Crystal record: Ba2Sn3O8 (C2/m)

The starting structure is a calculated one, made by putting other elements into a structure from the Materials Project or the Crystallography Open Database and relaxing it with the learned potential PET-OMat.

Method
HSE06: hybrid DFT (our DFT code), gave the structure
r2SCAN: meta-GGA DFT (our DFT code), relaxed for itself
MACE-MPA-0: machine-learned potential, relaxed for itself
HSE12: hybrid DFT (our DFT code), at the HSE06 geometry

Computing times, on virtual CPUs of a shared AMD EPYC server
Method | k-points | One run
HSE06 (our DFT code) | 5×5×5 | 90 s on 4 CPUs
HSE06 (VASP) | 3×3×3 | not given
r2SCAN (our DFT code) | 5×5×5 | 89 s on 1 CPU
r2SCAN (our DFT code, second run) | 5×5×5 | 44 s on 1 CPU
HSE12 (our DFT code) | 3×3×3 | 63 s on 1 CPU
MACE-MPA-0 | n/a | under 1 s on 1 CPU
One run is the wall time to compute the 13-atom cell from scratch, at fixed geometry with those k-points, plus any analysis of its bands, orbitals and charges, which differs between methods. Semilocal runs correct the energies, forces and stresses of HSE06 (VASP) and HSE12 (our DFT code) for a coarse k-mesh, and a single run's time leaves them out.

HSE12 is a refit of the screened hybrid HSE06, with more exact exchange.

Properties
Property | HSE06 | r2SCAN | MACE-MPA-0 | HSE12
Band gap (eV) | 3.91 | 2.85 | n/a | 4.38
Formation energy (eV/atom) | −2.106 | −2.281 | −2.227 | n/a
Volume per atom (Å³) | 16.12 | 16.21 | 16.77 | n/a
Bulk modulus (GPa) | n/a | n/a | 92 | n/a
Harmonic-mean electron mass (m_e) | n/a | 0.375 | n/a | 0.368
Harmonic-mean hole mass (m_e) | n/a | 2.17 | n/a | 1.91

In HSE06 the gap is indirect; the conduction edge is mainly Sn s and O s.

Stability
At 0 K, PBEsol in our DFT code finds no imaginary vibration at the zone centre.

Structure
data_Ba2Sn3O8
_symmetry_space_group_name_H-M 'C2/m'
_symmetry_Int_Tables_number 12
_cell_length_a 12.602
_cell_length_b 6.482
_cell_length_c 5.465
_cell_angle_alpha 90
_cell_angle_beta 110.09
_cell_angle_gamma 90
loop_
_atom_site_label
_atom_site_fract_x
_atom_site_fract_y
_atom_site_fract_z
O1 0.091 0 0.4032
O2 0.3976 0 0.5243
O3 0.4071 0.2836 0.1149
Sn1 0 0 0
Sn2 0 0.2593 0.5
Ba1 0.7174 0 0.168

Ba has 6 O at 2.56 to 2.87 Å; Sn has 6 O at 2.05 to 2.20 Å.